Relaxed structures: CoPtNi2Si5

In CoPtNi2Si5, every Co atom was replaced by Fe or Ir. Each began in the structure of CoPtNi2Si5, and the atoms and the lattice relaxed within its symmetry.

CoPtNi2Si5 (Imm2), relaxed in PBEsol (VASP):
{"group": "Imm2", "cell": {"a": 3.781, "b": 3.791, "c": 16.619}, "sites": [["Co", "2b", 0, 0.5, 0.3208], ["Ni", "2b", 0, 0.5, 0.0129], ["Ni", "2b", 0, 0.5, 0.666], ["Pt", "2a", 0, 0, 0.9167], ["Si", "2a", 0, 0, 0.0838], ["Si", "2a", 0, 0, 0.2468], ["Si", "2a", 0, 0, 0.4139], ["Si", "2a", 0, 0, 0.5889], ["Si", "2a", 0, 0, 0.7502]]}

CoPtNi2Si5 (Imm2), relaxed in N12 (VASP):
{"group": "Imm2", "cell": {"a": 3.775, "b": 3.785, "c": 16.556}, "sites": [["Co", "2a", 0, 0, 0.3201], ["Ni", "2a", 0, 0, 0.0133], ["Ni", "2a", 0, 0, 0.666], ["Pt", "2b", 0, 0.5, 0.9168], ["Si", "2b", 0, 0.5, 0.0839], ["Si", "2b", 0, 0.5, 0.2469], ["Si", "2b", 0, 0.5, 0.4141], ["Si", "2b", 0, 0.5, 0.5887], ["Si", "2b", 0, 0.5, 0.7502]]}

FePtNi2Si5 (Imm2), spin-polarized, relaxed in N12 (VASP):
{"group": "Imm2", "cell": {"a": 3.787, "b": 3.798, "c": 16.493}, "sites": [["Fe", "2a", 0, 0, 0.3237], ["Ni", "2a", 0, 0, 0.0121], ["Ni", "2a", 0, 0, 0.6648], ["Pt", "2b", 0, 0.5, 0.9161], ["Si", "2b", 0, 0.5, 0.0836], ["Si", "2b", 0, 0.5, 0.2472], ["Si", "2b", 0, 0.5, 0.415], ["Si", "2b", 0, 0.5, 0.5883], ["Si", "2b", 0, 0.5, 0.7491]]}

FePtNi2Si5 (Imm2), spin-polarized, relaxed in r2SCAN (VASP) (doubtful):
{"group": "Imm2", "cell": {"a": 3.811, "b": 3.821, "c": 16.695}, "sites": [["Fe", "2a", 0, 0, 0.3249], ["Ni", "2a", 0, 0, 0.0134], ["Ni", "2a", 0, 0, 0.6642], ["Pt", "2b", 0, 0.5, 0.916], ["Si", "2b", 0, 0.5, 0.0834], ["Si", "2b", 0, 0.5, 0.2446], ["Si", "2b", 0, 0.5, 0.4198], ["Si", "2b", 0, 0.5, 0.5874], ["Si", "2b", 0, 0.5, 0.7464]]}

IrPtNi2Si5 (Imm2), unstable to distortion according to a learned potential, relaxed in N12 (VASP):
{"group": "Imm2", "cell": {"a": 3.716, "b": 3.779, "c": 17.841}, "sites": [["Ir", "2a", 0, 0, 0.3166], ["Ni", "2a", 0, 0, 0.0187], ["Ni", "2a", 0, 0, 0.662], ["Pt", "2b", 0, 0.5, 0.9278], ["Si", "2b", 0, 0.5, 0.0837], ["Si", "2b", 0, 0.5, 0.2383], ["Si", "2b", 0, 0.5, 0.4249], ["Si", "2b", 0, 0.5, 0.5899], ["Si", "2b", 0, 0.5, 0.7382]]}

IrPtNi2Si5 (Imm2), unstable to distortion according to a learned potential, relaxed in r2SCAN (VASP):
{"group": "Imm2", "cell": {"a": 3.723, "b": 3.786, "c": 18.025}, "sites": [["Ir", "2b", 0, 0.5, 0.3164], ["Ni", "2b", 0, 0.5, 0.0192], ["Ni", "2b", 0, 0.5, 0.6619], ["Pt", "2a", 0, 0, 0.9282], ["Si", "2a", 0, 0, 0.0841], ["Si", "2a", 0, 0, 0.2376], ["Si", "2a", 0, 0, 0.4246], ["Si", "2a", 0, 0, 0.5905], ["Si", "2a", 0, 0, 0.7375]]}
